Computed properties of MoCrSe6 (Pm)

This crystal was built from WCrO6 (Pm; itself made from CrO3 by substitution) by replacing W by Mo, then replacing O by Se.

The DFT code relaxed the cell in PBE+D3(BJ), with the DFT code's soft PAW datasets, plane waves to 420 eV, Gaussian smearing of 0.1 eV.

Computing times, on virtual CPUs of a shared Intel Xeon (Granite Rapids) server
Method | k-points | One run
PBE+D3(BJ) | 8×5×6 | 3.9 min on 2 CPUs
r2SCAN+rVV10 | 8×5×6 | 6.5 min on 1 CPU
One run is the wall time to compute the 8-atom cell from scratch, at fixed geometry with those k-points, plus any analysis of its bands, orbitals and charges, which differs between methods.

A machine-learned potential finds that this structure, once disturbed, distorts and gains at least 180 meV per atom. The density of states is a broadened average over interpolated bands, and can be 20% or more from the value at the Fermi level itself. The orbitals' densities at the program's own Fermi level add up to more than the PBE+D3(BJ) density of states. Two such values in three are over 10% too low, and some by half. The properties listed below are for a state with no moment on Cr.

Formation energy (eV/atom): PBE+D3(BJ) gives 0.046
Volume per atom (Å³): PBE+D3(BJ) gives 26.49
Density of states at E_F (states/eV per atom): PBE+D3(BJ) gives 0.29

It has no band gap in PBE+D3(BJ), and the states at the Fermi level are mainly Se p and Cr d.

In PBE+D3(BJ) it is unstable against its elements.

The crystal is monoclinic (Pm). Its primitive cell in POSCAR format:
MoCrSe6
1.0
5.6013 0 -0.1521
0 6.9815 0
-2.7553 0 5.4944
Se Cr Mo
6 1 1
Direct
0.5011 0.5 0.8679
0.7418 0 0.3765
0.4822 0 0.7406
0.773 0.5 0.4866
0.158 0.7576 0.1649
0.158 0.2424 0.1649
0.8474 0 0.0816
0.1065 0.5 0.8851